K2InAs (P63/mmc)

K2InAs was derived from K2NaAs (P63/mmc) by replacing Na by In.

Method
Quantum ESPRESSO relaxed the cell in PBEsol, with GBRV 1.5 ultrasoft PBEsol pseudopotentials, cutoffs of 50 Ry for the orbitals and 400 Ry for the density, and Gaussian smearing of 0.1 eV. A copy was also relaxed with the machine-learned potential PET-MAD-S 1.6.

Computing times, on virtual CPUs of a shared server
Method | k-points | One run
PBEsol (Quantum ESPRESSO) | 8×8×4 | 2.8 min on 8 CPUs
LAK (VASP) | 8×8×4 | not given
PET-MAD-S 1.6 | n/a | under 1 s on 1 CPU
One run is the wall time to compute the 8-atom cell from scratch, at fixed geometry with those k-points, plus any analysis of its bands, orbitals and charges, which differs between methods.

A machine-learned potential finds that this structure, once disturbed, distorts and gains at least 90 meV per atom. The density of states is a broadened average over interpolated bands, and can be 20% or more from the value at the Fermi level itself.

Structure
{"space_group": "P63/mmc (No. 194)", "abc_angstrom": [5.275, 5.275, 10.435], "angles": [90, 90, 120], "sites": [["In", "2b", 0, 0, 0.25], ["K", "4f", 0.3333, 0.6667, 0.0773], ["As", "2d", 0.6667, 0.3333, 0.25]]}

Properties
Property | PBEsol | PET-MAD-S 1.6
Formation energy (eV/atom) | −0.202 | −0.296
Volume per atom (Å³) | 31.43 | 32.12
Density of states at E_F (states/eV per atom) | 0.41 | n/a
Highest phonon at Γ (cm⁻¹) | n/a | 134

It has no band gap in PBEsol, and the states at the Fermi level are mainly As p and In p.

Stability
At 0 K, local-orbital PBEsol in the program SIESTA finds it unstable, with imaginary vibration at the zone centre (down to 45i cm⁻¹).